Relaxed structures from a DFT study of Si (Fd-3m) with C on 3.12% of the Si sites (1.5×10²¹ cm⁻³); periodic array of neutral dopants, at the undoped r2SCAN lattice

They can include metastable forms, forms that only their symmetry keeps from distorting, and reference structures, such as a clean host or a free molecule. Many lattices were held, and may come from another functional.

A doped cell (Si31C), relaxed in r2SCAN on the undoped crystal's lattice:
{"group": "I-43m", "cell": {"a": 10.889}, "sites": [["C", "2a", 0, 0, 0], ["Si", "6b", 0, 0, 0.5], ["Si", "8c", 0.1075, 0.1075, 0.8925], ["Si", "24g", 0.0009, 0.2443, 0.2443], ["Si", "24g", 0.1251, 0.3721, 0.6279]]}
